Crystal record: Ba2Sr2Pt2AuZn (P-6m2)

This crystal was modelled from Ba4Rh2AuZn (P-6m2) by replacing Rh by Pt, then making a 2 + 2 superlattice of Ba and Sr (0001) planes.

Method
Structure relaxed by r2SCAN in our DFT code. Also run on that structure: the hybrid HSE06 (our DFT code). Relaxed separately: PBEsol (our DFT code) and the machine-learned potential PET-OMat-S.

Computing times, on virtual CPUs of a shared AMD EPYC server
Method | k-points | One run
r2SCAN (our DFT code) | 10×10×3 | 1.9 min on 1 CPU
r2SCAN (VASP) | 10×10×3 | not given
PBEsol (our DFT code) | 10×10×3 | 68 s on 1 CPU
r2SCAN+SOC (our DFT code) | 10×10×3 | 2.3 min on 2 CPUs
HSE06 (our DFT code) | 10×10×3 | 54 s on 12 CPUs
PET-OMat-S | n/a | under 1 s on 1 CPU
One run is the wall time to compute the 8-atom cell from scratch, at fixed geometry with those k-points, plus any analysis of its bands, orbitals and charges, which differs between methods.

HSE06 tends to make a metal's bands too wide and its moments too large, so a GGA is often nearer to measurement. The density of states is a broadened average over interpolated bands, and can be 20% or more from the value at the Fermi level itself.

Structure
Hexagonal, P-6m2 (No. 187), with a = 4.602 Å, c = 16.092 Å
Zn 1b (0, 0, 1/2)
Pt 1c (1/3, 2/3, 0), 1d (1/3, 2/3, 1/2)
Sr 2i (2/3, 1/3, 0.3820)
Ba 2g (0, 0, 0.1259)
Au 1e (2/3, 1/3, 0)

Stability
At 0 K, PET-OMat-S finds no imaginary vibration in a supercell of 32 atoms.

Properties
Formation energy (eV/atom): r2SCAN gives −0.650, PBEsol gives −0.549, PET-OMat-S gives −0.603
Volume per atom (Å³): r2SCAN gives 36.88, PBEsol gives 35.18, PET-OMat-S gives 37.14
Bulk modulus (GPa): PET-OMat-S gives 31
Density of states within 0.4 eV of E_F (states/eV per atom): r2SCAN gives 0.63, HSE06 gives 0.53, PBEsol gives 0.67

It has no band gap in r2SCAN. It has none in HSE06 either.